Relaxed structures: AgNCO

Hydrostatic pressure was applied to AgNCO. The atoms and the lattice relaxed at each pressure.

AgNCO (R-3), relaxed in PBE0:
{"group": "R-3", "cell": {"a": 16.064, "c": 5.755}, "sites": [["Ag", "18f", 0.0537, 0.8527, 0.0101], ["C", "18f", 0.0532, 0.2137, 0.2566], ["N", "18f", 0.0589, 0.245, 0.4429], ["O", "18f", 0.0556, 0.4536, 0.3036]]}

AgNCO (R-3), at 4 GPa, relaxed in PBE0:
{"group": "R-3", "cell": {"a": 14.941, "c": 5.653}, "sites": [["Ag", "18f", 0.0641, 0.8576, 0.0019], ["C", "18f", 0.0458, 0.2096, 0.2789], ["N", "18f", 0.0506, 0.2417, 0.4684], ["O", "18f", 0.0565, 0.2768, 0.6675]]}

AgNCO (R-3), at 4 GPa, relaxed in HSE06:
{"group": "R-3", "cell": {"a": 14.959, "c": 5.654}, "sites": [["Ag", "18f", 0.0638, 0.8576, 0.0023], ["C", "18f", 0.0459, 0.2097, 0.278], ["N", "18f", 0.0506, 0.2418, 0.4676], ["O", "18f", 0.0564, 0.2769, 0.6665]]}

AgNCO (R-3), at 8 GPa, relaxed in r2SCAN (doubtful: two programs disagree under PBEsol):
{"group": "R-3", "cell": {"a": 13.94, "c": 5.735}, "sites": [["Ag", "18f", 0.0892, 0.8727, 0.9865], ["C", "18f", 0.031, 0.2024, 0.2846], ["N", "18f", 0.0346, 0.2344, 0.4744], ["O", "18f", 0.04, 0.2719, 0.6717]]}

AgNCO (R-3), at 8 GPa, relaxed in PBEsol (doubtful: two programs disagree under PBEsol):
{"group": "R-3", "cell": {"a": 13.921, "c": 5.697}, "sites": [["Ag", "18f", 0.089, 0.8741, 0.9806], ["C", "18f", 0.0332, 0.2048, 0.2774], ["N", "18f", 0.0374, 0.2366, 0.4705], ["O", "18f", 0.0428, 0.2738, 0.6688]]}

AgNCO (R-3), at 8 GPa, relaxed in PBE0:
{"group": "R-3", "cell": {"a": 14.222, "c": 5.683}, "sites": [["Ag", "18f", 0.08, 0.8666, 0.9925], ["C", "18f", 0.0359, 0.2041, 0.2859], ["N", "18f", 0.0395, 0.2363, 0.4749], ["O", "18f", 0.045, 0.2731, 0.6729]]}

AgNCO (R-3), at 8 GPa, relaxed in HSE06:
{"group": "R-3", "cell": {"a": 14.249, "c": 5.679}, "sites": [["Ag", "18f", 0.0792, 0.8663, 0.9929], ["C", "18f", 0.0363, 0.2043, 0.2854], ["N", "18f", 0.04, 0.2366, 0.4746], ["O", "18f", 0.0455, 0.2734, 0.6726]]}

AgNCO (R-3), at 12 GPa, relaxed in r2SCAN (doubtful: two programs disagree under PBEsol):
{"group": "R-3", "cell": {"a": 13.292, "c": 5.87}, "sites": [["Ag", "18f", 0.1072, 0.8817, 0.9825], ["C", "18f", 0.0202, 0.1929, 0.2846], ["N", "18f", 0.024, 0.2261, 0.4701], ["O", "18f", 0.0297, 0.2668, 0.6608]]}

AgNCO (R-3), at 12 GPa, relaxed in PBEsol (doubtful: two programs disagree under PBEsol):
{"group": "R-3", "cell": {"a": 13.188, "c": 5.881}, "sites": [["Ag", "18f", 0.1098, 0.5546, 0.6345], ["C", "18f", 0.023, 0.1955, 0.2754], ["N", "18f", 0.0283, 0.229, 0.4627], ["O", "18f", 0.0334, 0.2703, 0.6519]]}

AgNCO (R-3), at 12 GPa, relaxed in r2SCAN+D3(BJ)-ATM:
{"group": "R-3", "cell": {"a": 13.179, "c": 5.89}, "sites": [["Ag", "18f", 0.1064, 0.5562, 0.6488], ["C", "18f", 0.0183, 0.1908, 0.2847], ["N", "18f", 0.0223, 0.2246, 0.4693], ["O", "18f", 0.028, 0.2661, 0.6588]]}

AgNCO (R-3), at 12 GPa, relaxed in PBE0:
{"group": "R-3", "cell": {"a": 13.552, "c": 5.795}, "sites": [["Ag", "18f", 0.0978, 0.8753, 0.9876], ["C", "18f", 0.0245, 0.1963, 0.287], ["N", "18f", 0.0278, 0.2284, 0.4734], ["O", "18f", 0.0332, 0.2673, 0.6666]]}

AgNCO (R-3), at 12 GPa, relaxed in HSE06:
{"group": "R-3", "cell": {"a": 13.577, "c": 5.789}, "sites": [["Ag", "18f", 0.0972, 0.8752, 0.9874], ["C", "18f", 0.025, 0.1966, 0.2866], ["N", "18f", 0.0284, 0.2288, 0.4732], ["O", "18f", 0.0338, 0.2677, 0.6666]]}
